Relaxed structures: Ir4Rh

One point defect at a time was put into Ir4Rh: Ir vacancy (next to 9 Ir and 3 Rh); Rh-on-Ir antisite (next to 9 Ir and 3 Rh); O interstitial. The perfect cell has 35 atoms. Its lattice was held, and the atoms relaxed.

A neutral Ir vacancy (next to 9 Ir and 3 Rh) in Ir4Rh (R-3m), 35-atom cell, relaxed in r2SCAN:
{"group": "R3", "cell": {"a": 7.176, "c": 33.21}, "sites": [["Ir", "3a", 0, 0, 0.3144], ["Ir", "3a", 0, 0, 0.5142], ["Ir", "3a", 0, 0, 0.9143], ["Ir", "9b", 0.0463, 0.8085, 0.5811], ["Ir", "9b", 0.0475, 0.8101, 0.9813], ["Ir", "9b", 0.048, 0.8116, 0.1802], ["Ir", "9b", 0.0546, 0.8122, 0.7807], ["Ir", "9b", 0.1405, 0.4283, 0.5135], ["Ir", "9b", 0.1417, 0.4289, 0.3143], ["Ir", "9b", 0.1433, 0.4292, 0.9142], ["Ir", "9b", 0.1455, 0.4246, 0.1144], ["Rh", "3a", 0, 0, 0.7141], ["Rh", "9b", 0.0459, 0.8076, 0.3815], ["Rh", "9b", 0.1444, 0.4292, 0.7151]]}

A neutral Ir vacancy (next to 9 Ir and 3 Rh) in Ir4Rh (R-3m), 35-atom cell, relaxed in PBEsol:
{"group": "R3", "cell": {"a": 7.149, "c": 33.076}, "sites": [["Ir", "3a", 0, 0, 0.3714], ["Ir", "3a", 0, 0, 0.7715], ["Ir", "3a", 0, 0, 0.9712], ["Ir", "9b", 0.0459, 0.2385, 0.4388], ["Ir", "9b", 0.0463, 0.2378, 0.638], ["Ir", "9b", 0.0474, 0.2376, 0.0381], ["Ir", "9b", 0.0536, 0.2417, 0.8381], ["Ir", "9b", 0.1419, 0.713, 0.3713], ["Ir", "9b", 0.1434, 0.7142, 0.971], ["Ir", "9b", 0.1449, 0.7145, 0.7722], ["Ir", "9b", 0.1453, 0.7207, 0.1718], ["Rh", "3a", 0, 0, 0.5715], ["Rh", "9b", 0.0483, 0.2374, 0.2373], ["Rh", "9b", 0.1411, 0.7129, 0.5709]]}

A neutral Rh-on-Ir antisite (next to 9 Ir and 3 Rh) in Ir4Rh (R-3m), 35-atom cell, relaxed in r2SCAN:
{"group": "R3", "cell": {"a": 7.176, "c": 33.21}, "sites": [["Ir", "3a", 0, 0, 0.3144], ["Ir", "3a", 0, 0, 0.5142], ["Ir", "3a", 0, 0, 0.9144], ["Ir", "9b", 0.0473, 0.8091, 0.5811], ["Ir", "9b", 0.0475, 0.8095, 0.9811], ["Ir", "9b", 0.0477, 0.8093, 0.1809], ["Ir", "9b", 0.048, 0.8105, 0.7808], ["Ir", "9b", 0.1422, 0.4286, 0.514], ["Ir", "9b", 0.1425, 0.4285, 0.3144], ["Ir", "9b", 0.1428, 0.4286, 0.9144], ["Ir", "9b", 0.1438, 0.4292, 0.1142], ["Rh", "3a", 0, 0, 0.1142], ["Rh", "3a", 0, 0, 0.7142], ["Rh", "9b", 0.0468, 0.8087, 0.3811], ["Rh", "9b", 0.1423, 0.4278, 0.7142]]}

A neutral Rh-on-Ir antisite (next to 9 Ir and 3 Rh) in Ir4Rh (R-3m), 35-atom cell, relaxed in PBEsol:
{"group": "R3", "cell": {"a": 7.149, "c": 33.076}, "sites": [["Ir", "3a", 0, 0, 0.3713], ["Ir", "3a", 0, 0, 0.7716], ["Ir", "3a", 0, 0, 0.9713], ["Ir", "9b", 0.0471, 0.2381, 0.4384], ["Ir", "9b", 0.0474, 0.2381, 0.6379], ["Ir", "9b", 0.0475, 0.2381, 0.038], ["Ir", "9b", 0.048, 0.2376, 0.8382], ["Ir", "9b", 0.1425, 0.714, 0.3713], ["Ir", "9b", 0.1427, 0.7144, 0.7715], ["Ir", "9b", 0.1429, 0.7142, 0.9712], ["Ir", "9b", 0.1437, 0.7147, 0.1716], ["Rh", "3a", 0, 0, 0.1715], ["Rh", "3a", 0, 0, 0.5715], ["Rh", "9b", 0.0478, 0.2388, 0.2381], ["Rh", "9b", 0.1422, 0.7136, 0.5713]]}

A neutral O interstitial in Ir4Rh (R-3m), 35-atom cell, relaxed in r2SCAN:
{"group": "R3", "cell": {"a": 7.176, "c": 33.21}, "sites": [["Ir", "3a", 0, 0, 0.0504], ["Ir", "3a", 0, 0, 0.251], ["Ir", "3a", 0, 0, 0.4437], ["Ir", "3a", 0, 0, 0.6507], ["Ir", "9b", 0.0462, 0.8091, 0.1176], ["Ir", "9b", 0.047, 0.8087, 0.3176], ["Ir", "9b", 0.0473, 0.8097, 0.7177], ["Ir", "9b", 0.0535, 0.8144, 0.9187], ["Ir", "9b", 0.1393, 0.4243, 0.0498], ["Ir", "9b", 0.1424, 0.4291, 0.4508], ["Ir", "9b", 0.1434, 0.4289, 0.2514], ["Ir", "9b", 0.1442, 0.4276, 0.6509], ["O", "3a", 0, 0, 0.5016], ["Rh", "3a", 0, 0, 0.8513], ["Rh", "9b", 0.0546, 0.7794, 0.5201], ["Rh", "9b", 0.1359, 0.4319, 0.8511]]}

A neutral O interstitial in Ir4Rh (R-3m), 35-atom cell, relaxed in PBEsol:
{"group": "R3", "cell": {"a": 7.149, "c": 33.076}, "sites": [["Ir", "3a", 0, 0, 0.0805], ["Ir", "3a", 0, 0, 0.4802], ["Ir", "3a", 0, 0, 0.6871], ["Ir", "3a", 0, 0, 0.88], ["Ir", "9b", 0.0467, 0.2377, 0.3467], ["Ir", "9b", 0.0477, 0.2376, 0.5464], ["Ir", "9b", 0.0484, 0.2423, 0.7477], ["Ir", "9b", 0.05, 0.2391, 0.1468], ["Ir", "9b", 0.1422, 0.7137, 0.4801], ["Ir", "9b", 0.1424, 0.713, 0.68], ["Ir", "9b", 0.143, 0.7139, 0.0799], ["Ir", "9b", 0.1476, 0.72, 0.879], ["O", "3a", 0, 0, 0.6291], ["Rh", "3a", 0, 0, 0.2797], ["Rh", "9b", 0.0375, 0.2348, 0.9465], ["Rh", "9b", 0.1128, 0.7214, 0.2776]]}
